Relaxed structures: CsNa2SbSe4

A uniaxial stress strained CsNa2SbSe4 along [100]. Positive strain is tensile. Indices refer to the conventional cell of the ordered crystal (I-42m). The atoms and the rest of the lattice relaxed, so that the only stress is the imposed one.

CsNa2SbSe4 (I-42m), relaxed in HSE06 (VASP):
{"group": "I-42m", "cell": {"a": 7.688, "c": 9.3}, "sites": [["Cs", "2a", 0, 0, 0], ["Na", "4d", 0, 0.5, 0.25], ["Sb", "2b", 0, 0, 0.5], ["Se", "8i", 0.1873, 0.1873, 0.3483]]}

CsNa2SbSe4 (I-42m), relaxed in mBEEF (VASP):
{"group": "I-42m", "cell": {"a": 7.66, "c": 9.569}, "sites": [["Cs", "2a", 0, 0, 0], ["Na", "4d", 0, 0.5, 0.25], ["Sb", "2b", 0, 0, 0.5], ["Se", "8i", 0.1874, 0.1874, 0.3502]]}

CsNa2SbSe4 (I-42m), -0.8% uniaxial strain along [100], relaxed in HSE06 (VASP):
{"group": "I222", "cell": {"a": 7.627, "b": 7.71, "c": 9.326}, "sites": [["Cs", "2a", 0, 0, 0], ["Na", "4j", 0, 0.5, 0.2509], ["Sb", "2c", 0, 0, 0.5], ["Se", "8k", 0.1879, 0.1872, 0.3485]]}

CsNa2SbSe4 (I-42m), -0.8% uniaxial strain along [100], relaxed in PBEsol (VASP):
{"group": "I222", "cell": {"a": 7.6, "b": 7.685, "c": 8.992}, "sites": [["Cs", "2a", 0, 0, 0], ["Na", "4j", 0, 0.5, 0.2503], ["Sb", "2c", 0, 0, 0.5], ["Se", "8k", 0.1911, 0.1906, 0.3441]]}

CsNa2SbSe4 (I-42m), -0.8% uniaxial strain along [100], relaxed in r2SCAN (VASP):
{"group": "I222", "cell": {"a": 7.622, "b": 7.707, "c": 9.198}, "sites": [["Cs", "2a", 0, 0, 0], ["Na", "4j", 0, 0.5, 0.2529], ["Sb", "2c", 0, 0, 0.5], ["Se", "8k", 0.1897, 0.1887, 0.3469]]}

CsNa2SbSe4 (I-42m), -0.8% uniaxial strain along [100], relaxed in mBEEF (VASP):
{"group": "I222", "cell": {"a": 7.598, "b": 7.662, "c": 9.529}, "sites": [["Cs", "2a", 0, 0, 0], ["Na", "4j", 0, 0.5, 0.246], ["Sb", "2c", 0, 0, 0.5], ["Se", "8k", 0.1881, 0.188, 0.3498]]}

CsNa2SbSe4 (I-42m), +0.8% uniaxial strain along [100], relaxed in HSE06 (VASP):
{"group": "I222", "cell": {"a": 7.666, "b": 7.75, "c": 9.276}, "sites": [["Cs", "2a", 0, 0, 0], ["Na", "4j", 0, 0.5, 0.2513], ["Sb", "2c", 0, 0, 0.5], ["Se", "8k", 0.1874, 0.1867, 0.6518]]}

CsNa2SbSe4 (I-42m), +0.8% uniaxial strain along [100], relaxed in PBEsol (VASP):
{"group": "I222", "cell": {"a": 7.636, "b": 7.722, "c": 8.947}, "sites": [["Cs", "2a", 0, 0, 0], ["Na", "4j", 0, 0.5, 0.2502], ["Sb", "2c", 0, 0, 0.5], ["Se", "8k", 0.1907, 0.1901, 0.6561]]}

CsNa2SbSe4 (I-42m), +0.8% uniaxial strain along [100], relaxed in r2SCAN (VASP):
{"group": "I222", "cell": {"a": 7.658, "b": 7.745, "c": 9.156}, "sites": [["Cs", "2a", 0, 0, 0], ["Na", "4j", 0, 0.5, 0.2529], ["Sb", "2c", 0, 0, 0.5], ["Se", "8k", 0.1893, 0.1883, 0.6533]]}

CsNa2SbSe4 (I-42m), +0.8% uniaxial strain along [100], relaxed in mBEEF (VASP):
{"group": "I222", "cell": {"a": 7.618, "b": 7.72, "c": 9.474}, "sites": [["Cs", "2a", 0, 0, 0], ["Na", "4j", 0, 0.5, 0.2459], ["Sb", "2c", 0, 0, 0.5], ["Se", "8k", 0.1878, 0.1874, 0.6505]]}

CsNa2SbSe4 (I-42m), +1.6% uniaxial strain along [100], relaxed in HSE06 (VASP):
{"group": "I222", "cell": {"a": 7.645, "b": 7.811, "c": 9.254}, "sites": [["Cs", "2a", 0, 0, 0], ["Na", "4j", 0, 0.5, 0.251], ["Sb", "2c", 0, 0, 0.5], ["Se", "8k", 0.1875, 0.1861, 0.652]]}

CsNa2SbSe4 (I-42m), +1.6% uniaxial strain along [100], relaxed in PBEsol (VASP):
{"group": "I222", "cell": {"a": 7.613, "b": 7.784, "c": 8.928}, "sites": [["Cs", "2a", 0, 0, 0], ["Na", "4j", 0, 0.5, 0.2504], ["Sb", "2c", 0, 0, 0.5], ["Se", "8k", 0.1908, 0.1896, 0.6562]]}

CsNa2SbSe4 (I-42m), +1.6% uniaxial strain along [100], relaxed in r2SCAN (VASP):
{"group": "I222", "cell": {"a": 7.636, "b": 7.807, "c": 9.137}, "sites": [["Cs", "2a", 0, 0, 0], ["Na", "4j", 0, 0.5, 0.2526], ["Sb", "2c", 0, 0, 0.5], ["Se", "8k", 0.1893, 0.1878, 0.6534]]}

CsNa2SbSe4 (I-42m), +1.6% uniaxial strain along [100], relaxed in mBEEF (VASP):
{"group": "I222", "cell": {"a": 7.607, "b": 7.781, "c": 9.491}, "sites": [["Cs", "2a", 0, 0, 0], ["Na", "4j", 0, 0.5, 0.251], ["Sb", "2c", 0, 0, 0.5], ["Se", "8k", 0.1879, 0.1863, 0.6504]]}

CsNa2SbSe4 (I-42m), +1.6% uniaxial strain along [100], other dimensions held, relaxed in HSE06 (VASP):
{"group": "I222", "cell": {"a": 7.688, "b": 7.811, "c": 9.299}, "sites": [["Cs", "2a", 0, 0, 0], ["Na", "4j", 0, 0.5, 0.2498], ["Sb", "2c", 0, 0, 0.5], ["Se", "8k", 0.1867, 0.1857, 0.6516]]}

CsNa2SbSe4 (I-42m), +1.6% uniaxial strain along [100], other dimensions held, relaxed in PBEsol (VASP):
{"group": "I222", "cell": {"a": 7.661, "b": 7.784, "c": 8.969}, "sites": [["Cs", "2a", 0, 0, 0], ["Na", "4j", 0, 0.5, 0.2501], ["Sb", "2c", 0, 0, 0.5], ["Se", "8k", 0.19, 0.1891, 0.6559]]}

CsNa2SbSe4 (I-42m), +1.6% uniaxial strain along [100], other dimensions held, relaxed in r2SCAN (VASP):
{"group": "I222", "cell": {"a": 7.684, "b": 7.807, "c": 9.183}, "sites": [["Cs", "2a", 0, 0, 0], ["Na", "4j", 0, 0.5, 0.2517], ["Sb", "2c", 0, 0, 0.5], ["Se", "8k", 0.1885, 0.1874, 0.653]]}

CsNa2SbSe4 (I-42m), +1.6% uniaxial strain along [100], other dimensions held, relaxed in mBEEF (VASP):
{"group": "I222", "cell": {"a": 7.659, "b": 7.781, "c": 9.569}, "sites": [["Cs", "2a", 0, 0, 0], ["Na", "4j", 0, 0.5, 0.2483], ["Sb", "2c", 0, 0, 0.5], ["Se", "8k", 0.1869, 0.186, 0.6497]]}
